Computed properties of ZrSc3In2Al2 (I4mm)

This crystal was derived from Zr2InAl (P4/mmm) by replacing 75% of the Zr by Sc in an ordered pattern.

We optimised the atoms and lattice with plane-wave r2SCAN in our DFT code, keeping the symmetry. For comparison we relaxed it with the hybrid HSE06 (our DFT code), PBEsol (our DFT code) and the machine-learned potential PET-MAD-S 1.6.

Computing times, on virtual CPUs of a shared AMD EPYC server
Method | k-points | One run
r2SCAN (our DFT code) | 8×8×8 | 87 s on 1 CPU
PBEsol (our DFT code) | 8×8×8 | 39 s on 1 CPU
TPSS (VASP) | 8×8×8 | not given
MS-B86bl (VASP) | 8×8×8 | not given
HSE06 (our DFT code) | 7×7×7 | 81 s on 8 CPUs
PET-MAD-S 1.6 | n/a | under 1 s on 1 CPU
One run is the wall time to compute the 8-atom cell from scratch, at fixed geometry with those k-points, plus any analysis of its bands, orbitals and charges, which differs between methods.

HSE06 tends to make a metal's bands too wide and its moments too large, so a GGA is often nearer to measurement. The density of states is a broadened average over interpolated bands, and can be 20% or more from the value at the Fermi level itself.

Formation energy (eV/atom): r2SCAN gives −0.493, HSE06 gives −0.482, PBEsol gives −0.457, PET-MAD-S 1.6 gives −0.494
Volume per atom (Å³): r2SCAN gives 20.68, HSE06 gives 20.73, PBEsol gives 20.12, PET-MAD-S 1.6 gives 20.68
Bulk modulus (GPa): HSE06 gives 83, PBEsol gives 84, PET-MAD-S 1.6 gives 72
Density of states within 0.4 eV of E_F (states/eV per atom): r2SCAN gives 0.76, HSE06 gives 0.62, PBEsol gives 0.83
Shear modulus (GPa): HSE06 gives 55, PBEsol gives 50, PET-MAD-S 1.6 gives 44
Debye temperature from elasticity (K): HSE06 gives 393, PBEsol gives 376, PET-MAD-S 1.6 gives 354

It has no band gap in r2SCAN, and the states at the Fermi level are mainly Sc d and Zr d. It has none in HSE06 either.

At 0 K, r2SCAN finds no imaginary vibration at the zone centre. Its r2SCAN energy of mixing from Zr2InAl and Sc2InAl in the P4/mmm structure is +13 meV/atom.

Tetragonal, I4mm (No. 107), with a = 4.394 Å, c = 17.142 Å
Al 4b (0, 1/2, 0.2506)
Sc 2a (0, 0, 0.1275), 2a (0, 0, 0.6371), 2a (0, 0, 0.3672)
Zr 2a (0, 0, 0.8673)
In 4b (0, 1/2, 0.4999)